Relaxed structures: Hf4AuZnC2

Films of Hf4AuZnC2 with (11-20) faces were cut to different thicknesses. Each has the bulk's composition, and bare surfaces. The in-plane lattice was held at the bulk's, and all atoms relaxed.

The (11-20) surface of Hf4AuZnC2 (P-6m2), 4.9 Å film, relaxed in r2SCAN:
24
Lattice="14.1036 0 0 0 5.6644 0 0 0 16.2406" pbc="T T F"
Au 0 2.721 6.249
Hf 2.233 0.791 6.519
Hf 11.871 0.791 6.519
Hf 4.59 2.91 6.581
Hf 9.514 2.91 6.581
C 3.392 4.68 6.593
C 10.712 4.68 6.593
Zn 7.052 1.336 6.888
Au 0 0.082 8.12
C 3.36 1.846 8.12
C 10.743 1.846 8.12
Hf 2.07 3.754 8.12
Hf 12.034 3.754 8.12
Zn 7.052 3.851 8.12
Hf 4.721 5.6 8.12
Hf 9.383 5.6 8.12
Zn 7.052 1.336 9.353
C 3.392 4.68 9.648
C 10.712 4.68 9.648
Hf 2.233 0.791 9.721
Hf 11.871 0.791 9.721
Hf 4.59 2.91 9.66
Hf 9.514 2.91 9.66
Au 0 2.721 9.992

The (11-20) surface of Hf4AuZnC2 (P-6m2), 4.9 Å film, relaxed in PBEsol:
24
Lattice="14.0443 0 0 0 5.6128 0 0 0 16.2406" pbc="T T F"
Au 0 2.726 6.299
Hf 2.208 0.795 6.544
Hf 11.836 0.795 6.544
Hf 4.587 2.879 6.608
Hf 9.457 2.879 6.608
C 3.38 4.638 6.592
C 10.664 4.638 6.592
Zn 7.022 1.278 6.889
Au 0 0.087 8.12
C 3.36 1.829 8.12
C 10.684 1.829 8.12
Hf 2.061 3.71 8.12
Hf 11.984 3.71 8.12
Zn 7.022 3.833 8.12
Hf 4.687 5.551 8.12
Hf 9.357 5.551 8.12
Zn 7.022 1.278 9.352
Hf 4.587 2.879 9.632
Hf 9.457 2.879 9.632
C 3.38 4.638 9.648
C 10.664 4.638 9.648
Hf 2.208 0.795 9.696
Hf 11.836 0.795 9.696
Au 0 2.726 9.941

The (11-20) surface of Hf4AuZnC2 (P-6m2), 6.5 Å film, relaxed in r2SCAN:
32
Lattice="14.1036 0 0 0 5.6644 0 0 0 17.8609" pbc="T T F"
Hf 2.384 0.765 6.486
Hf 11.719 0.765 6.486
Hf 4.728 2.945 6.524
Hf 9.376 2.945 6.524
C 3.563 4.696 6.578
C 10.54 4.696 6.578
Au 0 2.421 7.291
Zn 7.052 4.034 7.638
Au 0 5.376 7.601
Zn 7.052 1.6 7.696
C 3.504 1.876 8.01
C 10.599 1.876 8.01
Hf 2.285 3.814 8.171
Hf 11.818 3.814 8.171
Hf 4.818 5.623 8.192
Hf 9.286 5.623 8.192
Hf 2.285 0.982 9.689
Hf 11.818 0.982 9.689
Hf 4.818 2.791 9.669
Hf 9.286 2.791 9.669
C 3.504 4.708 9.851
C 10.599 4.708 9.851
Zn 7.052 1.201 10.223
Zn 7.052 4.432 10.165
Au 0 2.544 10.26
Au 0 5.253 10.57
Hf 4.728 0.113 11.337
Hf 9.376 0.113 11.337
C 3.563 1.864 11.283
C 10.54 1.864 11.283
Hf 2.384 3.597 11.375
Hf 11.719 3.597 11.375

The (11-20) surface of Hf4AuZnC2 (P-6m2), 6.5 Å film, relaxed in PBEsol:
32
Lattice="14.0443 0 0 0 5.6128 0 0 0 17.8609" pbc="T T F"
Hf 2.365 0.78 6.519
Hf 11.679 0.78 6.519
Hf 4.717 2.91 6.539
Hf 9.328 2.91 6.539
C 3.557 4.66 6.583
C 10.487 4.66 6.583
Au 0 2.372 7.371
Zn 7.022 4.012 7.639
Au 0 5.291 7.578
Zn 7.022 1.581 7.706
C 3.512 1.861 8.027
C 10.532 1.861 8.027
Hf 2.286 3.778 8.173
Hf 11.758 3.778 8.173
Hf 4.798 5.576 8.188
Hf 9.246 5.576 8.188
Hf 2.286 0.972 9.688
Hf 11.758 0.972 9.688
Hf 4.798 2.77 9.673
Hf 9.246 2.77 9.673
C 3.512 4.667 9.834
C 10.532 4.667 9.834
Zn 7.022 1.205 10.222
Zn 7.022 4.388 10.155
Au 0 2.484 10.283
Au 0 5.179 10.49
Hf 4.717 0.103 11.322
Hf 9.328 0.103 11.322
C 3.557 1.854 11.278
C 10.487 1.854 11.278
Hf 2.365 3.587 11.342
Hf 11.679 3.587 11.342

The (11-20) surface of Hf4AuZnC2 (P-6m2), 8.1 Å film, relaxed in r2SCAN:
40
Lattice="14.1036 0 0 0 5.6644 0 0 0 19.4813" pbc="T T F"
Au 0 2.722 6.229
Hf 2.184 0.77 6.558
Hf 11.92 0.77 6.558
Hf 4.697 2.966 6.572
Hf 9.406 2.966 6.572
C 3.425 4.687 6.581
C 10.679 4.687 6.581
Zn 7.052 1.603 7.532
C 3.447 1.867 7.999
C 10.657 1.867 7.999
Zn 7.052 4.015 7.998
Au 0 5.642 8.107
Hf 4.723 5.637 8.123
Hf 9.381 5.637 8.123
Hf 2.167 3.741 8.15
Hf 11.937 3.741 8.15
Zn 7.052 0.442 9.741
Hf 2.269 0.931 9.741
Hf 11.835 0.931 9.741
Au 0 2.671 9.741
Hf 4.787 2.778 9.741
Hf 9.316 2.778 9.741
C 3.476 4.668 9.741
C 10.628 4.668 9.741
Hf 2.167 3.741 11.331
Hf 11.937 3.741 11.331
Au 0 5.642 11.374
Hf 4.723 5.637 11.358
Hf 9.381 5.637 11.358
C 3.447 1.867 11.482
C 10.657 1.867 11.482
Zn 7.052 4.015 11.483
Zn 7.052 1.603 11.949
Hf 2.184 0.77 12.923
Hf 11.92 0.77 12.923
Hf 4.697 2.966 12.909
Hf 9.406 2.966 12.909
C 3.425 4.687 12.901
C 10.679 4.687 12.901
Au 0 2.722 13.253

The (11-20) surface of Hf4AuZnC2 (P-6m2), 8.1 Å film, relaxed in PBEsol:
40
Lattice="14.0443 0 0 0 5.6128 0 0 0 19.4813" pbc="T T F"
Au 0 2.768 6.367
Hf 2.165 0.784 6.609
Hf 11.879 0.784 6.609
Hf 4.668 2.92 6.583
Hf 9.377 2.92 6.583
C 3.413 4.648 6.592
C 10.631 4.648 6.592
Zn 7.022 1.578 7.582
Zn 7.022 3.985 7.949
C 3.454 1.849 8.037
C 10.59 1.849 8.037
Hf 4.708 5.58 8.118
Hf 9.336 5.58 8.118
Hf 2.168 3.706 8.157
Hf 11.876 3.706 8.157
Au 0 5.58 8.156
Zn 7.022 0.351 9.741
Hf 2.276 0.916 9.741
Hf 11.769 0.916 9.741
Au 0 2.641 9.741
Hf 4.784 2.755 9.741
Hf 9.26 2.755 9.741
C 3.485 4.623 9.741
C 10.56 4.623 9.741
Hf 2.168 3.706 11.324
Hf 11.876 3.706 11.324
Au 0 5.58 11.325
C 3.454 1.849 11.445
C 10.59 1.849 11.445
Hf 4.708 5.58 11.363
Hf 9.336 5.58 11.363
Zn 7.022 3.985 11.532
Zn 7.022 1.578 11.899
Hf 2.165 0.784 12.873
Hf 11.879 0.784 12.873
Hf 4.668 2.92 12.898
Hf 9.377 2.92 12.898
C 3.413 4.648 12.89
C 10.631 4.648 12.89
Au 0 2.768 13.115
